Relaxed structures: Ge11Si

One point defect at a time was put into Ge11Si: Ge vacancy (site 3 of 7); Ge vacancy (site 6 of 7). The perfect cell has 48 atoms. Its lattice was held, and the atoms relaxed.

Ge11Si (R3), relaxed in r2SCAN:
{"group": "R3", "cell": {"a": 6.892, "c": 19.73}, "sites": [["Ge", "3a", 0, 0, 0.187], ["Ge", "3a", 0, 0, 0.3117], ["Ge", "3a", 0, 0, 0.644], ["Ge", "3a", 0, 0, 0.855], ["Ge", "3a", 0, 0, 0.9799], ["Ge", "9b", 0, 0.6653, 0.021], ["Ge", "9b", 0.0011, 0.6724, 0.4795], ["Si", "3a", 0, 0, 0.5209]]}

Ge11Si (R3), relaxed in PBEsol:
{"group": "R3", "cell": {"a": 6.895, "c": 19.691}, "sites": [["Ge", "3a", 0, 0, 0.0199], ["Ge", "3a", 0, 0, 0.145], ["Ge", "3a", 0, 0, 0.3561], ["Ge", "3a", 0, 0, 0.6883], ["Ge", "3a", 0, 0, 0.8132], ["Ge", "9b", 0, 0.6652, 0.979], ["Ge", "9b", 0.006, 0.6679, 0.1871], ["Si", "3a", 0, 0, 0.4792]]}

A neutral Ge vacancy (site 3 of 7) in Ge11Si (R3), 48-atom cell, relaxed in r2SCAN:
{"group": "R3", "cell": {"a": 13.784, "c": 19.73}, "sites": [["Ge", "3a", 0, 0, 0.0183], ["Ge", "3a", 0, 0, 0.1422], ["Ge", "3a", 0, 0, 0.6891], ["Ge", "3a", 0, 0, 0.8137], ["Ge", "9b", 0.0001, 0.6674, 0.9796], ["Ge", "9b", 0.0011, 0.6654, 0.5209], ["Ge", "9b", 0.0023, 0.5004, 0.1449], ["Ge", "9b", 0.0024, 0.171, 0.8534], ["Ge", "9b", 0.0028, 0.1721, 0.9782], ["Ge", "9b", 0.0091, 0.504, 0.0199], ["Ge", "9b", 0.1416, 0.0005, 0.3147], ["Ge", "9b", 0.1591, 0.0002, 0.5198], ["Ge", "9b", 0.1653, 0.4972, 0.3119], ["Ge", "9b", 0.1663, 0.3338, 0.6902], ["Ge", "9b", 0.1669, 0.3342, 0.1471], ["Ge", "9b", 0.1671, 0.0021, 0.1889], ["Ge", "9b", 0.1708, 0.3419, 0.022], ["Si", "3a", 0, 0, 0.4665], ["Si", "9b", 0.1671, 0.832, 0.8132]]}

A neutral Ge vacancy (site 3 of 7) in Ge11Si (R3), 48-atom cell, relaxed in PBEsol:
{"group": "R3", "cell": {"a": 13.791, "c": 19.691}, "sites": [["Ge", "3a", 0, 0, 0.018], ["Ge", "3a", 0, 0, 0.1422], ["Ge", "3a", 0, 0, 0.689], ["Ge", "3a", 0, 0, 0.8139], ["Ge", "9b", 0.0003, 0.666, 0.6464], ["Ge", "9b", 0.001, 0.6689, 0.854], ["Ge", "9b", 0.0025, 0.1714, 0.8532], ["Ge", "9b", 0.0025, 0.5004, 0.1443], ["Ge", "9b", 0.003, 0.1728, 0.9782], ["Ge", "9b", 0.0109, 0.5042, 0.019], ["Ge", "9b", 0.1334, 0.0008, 0.3173], ["Ge", "9b", 0.1578, 0.0004, 0.5187], ["Ge", "9b", 0.1656, 0.497, 0.3112], ["Ge", "9b", 0.1661, 0.3334, 0.1475], ["Ge", "9b", 0.1663, 0.3336, 0.6904], ["Ge", "9b", 0.1665, 0.0025, 0.1908], ["Ge", "9b", 0.1707, 0.3435, 0.022], ["Si", "3a", 0, 0, 0.4607], ["Si", "9b", 0.1675, 0.8317, 0.8136]]}

A neutral Ge vacancy (site 6 of 7) in Ge11Si (R3), 48-atom cell, relaxed in r2SCAN:
{"group": "R3", "cell": {"a": 13.784, "c": 19.73}, "sites": [["Ge", "3a", 0, 0, 0.0216], ["Ge", "3a", 0, 0, 0.1458], ["Ge", "3a", 0, 0, 0.3551], ["Ge", "3a", 0, 0, 0.7101], ["Ge", "9b", 0.0003, 0.6643, 0.5198], ["Ge", "9b", 0.0007, 0.667, 0.3118], ["Ge", "9b", 0.0008, 0.1596, 0.6475], ["Ge", "9b", 0.0013, 0.5003, 0.3547], ["Ge", "9b", 0.0013, 0.5012, 0.6874], ["Ge", "9b", 0.0013, 0.1655, 0.5218], ["Ge", "9b", 0.0024, 0.153, 0.8508], ["Ge", "9b", 0.1655, 0.4941, 0.854], ["Ge", "9b", 0.1661, 0.3334, 0.1457], ["Ge", "9b", 0.1662, 0.4986, 0.9788], ["Ge", "9b", 0.1664, 0.3352, 0.3535], ["Ge", "9b", 0.1666, 0.0005, 0.9765], ["Ge", "9b", 0.1688, 0.3389, 0.4786], ["Si", "3a", 0, 0, 0.4779], ["Si", "9b", 0.0055, 0.5031, 0.4779]]}

A neutral Ge vacancy (site 6 of 7) in Ge11Si (R3), 48-atom cell, relaxed in PBEsol:
{"group": "R3", "cell": {"a": 13.791, "c": 19.691}, "sites": [["Ge", "3a", 0, 0, 0.0216], ["Ge", "3a", 0, 0, 0.146], ["Ge", "3a", 0, 0, 0.355], ["Ge", "3a", 0, 0, 0.7172], ["Ge", "9b", 0.0006, 0.664, 0.5195], ["Ge", "9b", 0.0008, 0.4998, 0.3544], ["Ge", "9b", 0.0009, 0.667, 0.3119], ["Ge", "9b", 0.001, 0.1578, 0.6487], ["Ge", "9b", 0.0017, 0.1655, 0.5223], ["Ge", "9b", 0.0021, 0.5015, 0.6871], ["Ge", "9b", 0.0025, 0.1456, 0.8481], ["Ge", "9b", 0.1652, 0.4934, 0.8539], ["Ge", "9b", 0.1659, 0.0004, 0.9748], ["Ge", "9b", 0.1659, 0.4982, 0.9789], ["Ge", "9b", 0.1661, 0.3336, 0.1457], ["Ge", "9b", 0.1665, 0.3355, 0.354], ["Ge", "9b", 0.1688, 0.3401, 0.4793], ["Si", "3a", 0, 0, 0.4779], ["Si", "9b", 0.0069, 0.5032, 0.4778]]}
